TiPtNiAl3 (Amm2)

The starting structure is that of NiAl (Pm-3m), with 1/3 of the Ni replaced by Pt and 1/3 of the Ni replaced by Ti in one ordered arrangement.

Structure relaxed by PBEsol in the program VASP. Relaxed separately: the machine-learned potential SevenNet-l3i5.

Computing times, on virtual CPUs of a shared server
Method | k-points | One run
PBEsol (VASP) | 10×10×10 | 2.9 min on 1 CPU
r2SCAN (VASP) | 10×10×10 | 16 min on 2 CPUs
SevenNet-l3i5 | n/a | under 1 s on 1 CPU
One run is the wall time to compute the 6-atom cell from scratch, at fixed geometry with those k-points, plus any analysis of its bands, orbitals and charges, which differs between methods.

The density of states is a broadened average over interpolated bands, and can be 20% or more from the value at the Fermi level itself. The properties listed below are for a state with no moment on Ni.

The crystal is orthorhombic (Amm2). Its primitive cell in extended XYZ format, in Å:
6
Lattice="3.6854 0 0 0 1.9399 5.8513 0 -1.9399 5.8513" pbc="T T T"
Al 1.843 0 5.81
Al 1.843 0 9.795
Al 1.843 0 2.005
Ti 0 0 7.852
Ni 0 0 3.855
Pt 0 0 11.642

At 0 K, SevenNet-l3i5 finds no imaginary vibration in a supercell of 12 atoms.

Method | Formation energy (eV/atom) | Volume per atom (Å³) | Bulk modulus (GPa) | Density of states at E_F (states/eV per atom)
PBEsol | −0.662 | 13.94 | n/a | 0.51
SevenNet-l3i5 | −0.698 | 14.21 | 145 | n/a

It has no band gap in PBEsol.